Relaxed structures: ScPtAu

One point defect at a time was put into ScPtAu: Au-on-Sc antisite; Au vacancy. The perfect cell has 27 atoms. Its lattice was held, and the atoms relaxed.

ScPtAu (I4mm), relaxed in SG4 (VASP):
{"group": "I4mm", "cell": {"a": 3.438, "c": 8.735}, "sites": [["Au", "2a", 0, 0, 0.3267], ["Pt", "2a", 0, 0, 0.6508], ["Sc", "2a", 0, 0, 0.9984]]}

ScPtAu (I4mm), relaxed in LDA+SOC (our DFT code):
{"group": "I4mm", "cell": {"a": 3.411, "c": 8.603}, "sites": [["Au", "2a", 0, 0, 0.3268], ["Pt", "2a", 0, 0, 0.6513], ["Sc", "2a", 0, 0, 0.9978]]}

A neutral Au-on-Sc antisite in ScPtAu (I4mm), 27-atom cell, relaxed in r2SCAN (our DFT code):
{"group": "I4mm", "cell": {"a": 10.419, "c": 8.793}, "sites": [["Au", "2a", 0, 0, 0.0003], ["Au", "2a", 0, 0, 0.6793], ["Au", "8c", 0.1656, 0.1656, 0.174], ["Au", "8d", 0, 0.3378, 0.6715], ["Pt", "2a", 0, 0, 0.3571], ["Pt", "8c", 0.1734, 0.1734, 0.844], ["Pt", "8d", 0, 0.3367, 0.3535], ["Sc", "8c", 0.1668, 0.1668, 0.5027], ["Sc", "8d", 0, 0.3293, 0.9992]]}

A neutral Au-on-Sc antisite in ScPtAu (I4mm), 27-atom cell, relaxed in PBEsol (VASP):
{"group": "I4mm", "cell": {"a": 10.33, "c": 8.724}, "sites": [["Au", "2a", 0, 0, 0.0023], ["Au", "2a", 0, 0, 0.6782], ["Au", "8c", 0.1658, 0.1658, 0.1752], ["Au", "8d", 0, 0.3379, 0.6718], ["Pt", "2a", 0, 0, 0.3547], ["Pt", "8c", 0.1717, 0.1717, 0.8427], ["Pt", "8d", 0, 0.3362, 0.3522], ["Sc", "8c", 0.167, 0.167, 0.5033], ["Sc", "8d", 0, 0.3291, 0.0002]]}

A neutral Au-on-Sc antisite in ScPtAu (I4mm), 27-atom cell, relaxed in SG4 (VASP):
{"group": "I4mm", "cell": {"a": 10.315, "c": 8.735}, "sites": [["Au", "2a", 0, 0, 0.003], ["Au", "2a", 0, 0, 0.6778], ["Au", "8c", 0.166, 0.166, 0.1756], ["Au", "8d", 0, 0.3377, 0.6718], ["Pt", "2a", 0, 0, 0.3536], ["Pt", "8c", 0.171, 0.171, 0.8425], ["Pt", "8d", 0, 0.3363, 0.3517], ["Sc", "8c", 0.1671, 0.1671, 0.5034], ["Sc", "8d", 0, 0.3291, 0.0005]]}

A neutral Au-on-Sc antisite in ScPtAu (I4mm), 27-atom cell, relaxed in LDA+SOC (our DFT code):
{"group": "I4mm", "cell": {"a": 10.234, "c": 8.603}, "sites": [["Au", "2a", 0, 0, 0.0037], ["Au", "2a", 0, 0, 0.6773], ["Au", "8c", 0.1663, 0.1663, 0.1756], ["Au", "8d", 0, 0.3373, 0.6719], ["Pt", "2a", 0, 0, 0.3525], ["Pt", "8c", 0.1707, 0.1707, 0.8421], ["Pt", "8d", 0, 0.3359, 0.3511], ["Sc", "8c", 0.1672, 0.1672, 0.5039], ["Sc", "8d", 0, 0.3296, 0.0013]]}

A neutral Au vacancy in ScPtAu (I4mm), 27-atom cell, relaxed in r2SCAN (our DFT code):
{"group": "I4mm", "cell": {"a": 10.419, "c": 8.793}, "sites": [["Au", "8c", 0.1492, 0.1492, 0.1654], ["Au", "8d", 0, 0.3349, 0.6775], ["Pt", "2a", 0, 0, 0.3828], ["Pt", "8c", 0.1827, 0.1827, 0.8446], ["Pt", "8d", 0, 0.3294, 0.3544], ["Sc", "2a", 0, 0, 0.9351], ["Sc", "8c", 0.1648, 0.1648, 0.5144], ["Sc", "8d", 0, 0.3335, 0.0002]]}

A neutral Au vacancy in ScPtAu (I4mm), 27-atom cell, relaxed in PBEsol (VASP):
{"group": "I4mm", "cell": {"a": 10.33, "c": 8.724}, "sites": [["Au", "8c", 0.1471, 0.1471, 0.1637], ["Au", "8d", 0, 0.3367, 0.679], ["Pt", "2a", 0, 0, 0.3823], ["Pt", "8c", 0.1861, 0.1861, 0.8434], ["Pt", "8d", 0, 0.3271, 0.3537], ["Sc", "2a", 0, 0, 0.9263], ["Sc", "8c", 0.1642, 0.1642, 0.5182], ["Sc", "8d", 0, 0.3337, 0.0008]]}

A neutral Au vacancy in ScPtAu (I4mm), 27-atom cell, relaxed in SG4 (VASP):
{"group": "I4mm", "cell": {"a": 10.315, "c": 8.735}, "sites": [["Au", "8c", 0.1462, 0.1462, 0.1625], ["Au", "8d", 0, 0.3379, 0.6799], ["Pt", "2a", 0, 0, 0.3815], ["Pt", "8c", 0.1881, 0.1881, 0.843], ["Pt", "8d", 0, 0.3255, 0.3537], ["Sc", "2a", 0, 0, 0.9209], ["Sc", "8c", 0.1637, 0.1637, 0.5204], ["Sc", "8d", 0, 0.3338, 0.0008]]}

A neutral Au vacancy in ScPtAu (I4mm), 27-atom cell, relaxed in LDA+SOC (our DFT code):
{"group": "I4mm", "cell": {"a": 10.234, "c": 8.603}, "sites": [["Au", "8c", 0.1456, 0.1456, 0.1625], ["Au", "8d", 0, 0.336, 0.6798], ["Pt", "2a", 0, 0, 0.3828], ["Pt", "8c", 0.1885, 0.1885, 0.8426], ["Pt", "8d", 0, 0.3267, 0.3525], ["Sc", "2a", 0, 0, 0.923], ["Sc", "8c", 0.1638, 0.1638, 0.52], ["Sc", "8d", 0, 0.3342, 0.0021]]}
